Relaxed structures: SnReSSe3

Biaxial strain was applied to SnReSSe3 in the (0001) plane. Positive strain is tensile. The atoms and the rest of the lattice relaxed, so that the only stress is the imposed one.

SnReSSe3 (P3m1), unstable to distortion according to a learned potential, relaxed in PBE+D3(BJ) (VASP):
{"group": "P3m1", "cell": {"a": 3.514, "c": 12.106}, "sites": [["Re", "1c", "2/3", "1/3", 0.7565], ["S", "1b", "1/3", "2/3", 0.868], ["Se", "1b", "1/3", "2/3", 0.628], ["Se", "1c", "2/3", "1/3", 0.1013], ["Se", "1c", "2/3", "1/3", 0.3976], ["Sn", "1b", "1/3", "2/3", 0.2486]]}

SnReSSe3 (P3m1), -1% biaxial strain in the (0001) plane, relaxed in PBE+D3(BJ) (VASP):
{"group": "P3m1", "cell": {"a": 3.479, "c": 12.246}, "sites": [["Re", "1c", "2/3", "1/3", 0.7563], ["S", "1b", "1/3", "2/3", 0.8675], ["Se", "1b", "1/3", "2/3", 0.6282], ["Se", "1c", "2/3", "1/3", 0.1012], ["Se", "1c", "2/3", "1/3", 0.398], ["Sn", "1b", "1/3", "2/3", 0.2488]]}

SnReSSe3 (P3m1), -2% biaxial strain in the (0001) plane, relaxed in PBE+D3(BJ) (VASP):
{"group": "P3m1", "cell": {"a": 3.444, "c": 12.351}, "sites": [["Re", "1c", "2/3", "1/3", 0.7563], ["S", "1b", "1/3", "2/3", 0.8674], ["Se", "1b", "1/3", "2/3", 0.6282], ["Se", "1c", "2/3", "1/3", 0.1003], ["Se", "1c", "2/3", "1/3", 0.3989], ["Sn", "1b", "1/3", "2/3", 0.2488]]}

SnReSSe3 (P3m1), -3% biaxial strain in the (0001) plane, relaxed in PBE+D3(BJ) (VASP) (doubtful):
{"group": "P3m1", "cell": {"a": 3.409, "c": 12.551}, "sites": [["Re", "1c", "2/3", "1/3", 0.756], ["S", "1b", "1/3", "2/3", 0.8664], ["Se", "1b", "1/3", "2/3", 0.6287], ["Se", "1c", "2/3", "1/3", 0.0978], ["Se", "1c", "2/3", "1/3", 0.4021], ["Sn", "1b", "1/3", "2/3", 0.249]]}

SnReSSe3 (P3m1), -3% biaxial strain in the (0001) plane, other dimensions held, relaxed in PBE+D3(BJ) (VASP):
{"group": "P3m1", "cell": {"a": 3.409, "c": 12.105}, "sites": [["Re", "1c", "2/3", "1/3", 0.757], ["S", "1b", "1/3", "2/3", 0.8709], ["Se", "1b", "1/3", "2/3", 0.6252], ["Se", "1c", "2/3", "1/3", 0.0953], ["Se", "1c", "2/3", "1/3", 0.4033], ["Sn", "1b", "1/3", "2/3", 0.2484]]}
